Relaxed structures: LuVO4

In LuVO4, a fraction x of the V atoms was replaced by Nb. Every composition used one cell of 12 atoms with 2 of these sites, and the atoms and the lattice relaxed.

LuVO4 (I41/amd), relaxed in LDA (GPAW):
{"group": "I4_1/amd", "origin": 2, "cell": {"a": 6.923, "c": 6.102}, "sites": [["Lu", "4b", 0, 0.25, 0.375], ["O", "16h", 0, 0.0625, 0.699], ["V", "4a", 0, 0.25, 0.875]]}

LuVO4 (I41/amd), relaxed in TPSS (VASP):
{"group": "I4_1/amd", "origin": 2, "cell": {"a": 6.98, "c": 6.196}, "sites": [["Lu", "4b", 0, 0.25, 0.375], ["O", "16h", 0, 0.061, 0.6975], ["V", "4a", 0, 0.25, 0.875]]}

LuVO4 (I41/amd), relaxed in SCAN+rVV10 (VASP):
{"group": "I4_1/amd", "origin": 2, "cell": {"a": 6.992, "c": 6.195}, "sites": [["Lu", "4b", 0, 0.25, 0.375], ["O", "16h", 0, 0.0624, 0.6986], ["V", "4a", 0, 0.25, 0.875]]}

LuVO4 (I41/amd), relaxed in WC (SIESTA):
{"group": "I4_1/amd", "origin": 2, "cell": {"a": 7.012, "c": 6.204}, "sites": [["Lu", "4b", 0, 0.25, 0.375], ["O", "16h", 0, 0.0622, 0.6984], ["V", "4a", 0, 0.25, 0.875]]}

Lu2NbVO8 (I-4m2), relaxed in LDA (GPAW):
{"group": "I-4m2", "cell": {"a": 6.983, "c": 6.284}, "sites": [["Lu", "2a", 0, 0, 0], ["Lu", "2c", 0, 0.5, 0.25], ["Nb", "2b", 0, 0, 0.5], ["O", "8i", 0, 0.1934, 0.309], ["O", "8i", 0, 0.3126, 0.9199], ["V", "2d", 0, 0.5, 0.75]]}

Lu2NbVO8 (I-4m2), relaxed in SCAN+rVV10 (VASP):
{"group": "I-4m2", "cell": {"a": 7.05, "c": 6.389}, "sites": [["Lu", "2a", 0, 0, 0], ["Lu", "2c", 0, 0.5, 0.25], ["Nb", "2b", 0, 0, 0.5], ["O", "8i", 0, 0.1938, 0.3089], ["O", "8i", 0, 0.3124, 0.9199], ["V", "2d", 0, 0.5, 0.75]]}

Lu2NbVO8 (I-4m2), relaxed in WC (SIESTA):
{"group": "I-4m2", "cell": {"a": 7.073, "c": 6.397}, "sites": [["Lu", "2a", 0, 0, 0], ["Lu", "2c", 0, 0.5, 0.25], ["Nb", "2b", 0, 0, 0.5], ["O", "8i", 0, 0.1943, 0.3079], ["O", "8i", 0, 0.3123, 0.9203], ["V", "2d", 0, 0.5, 0.75]]}
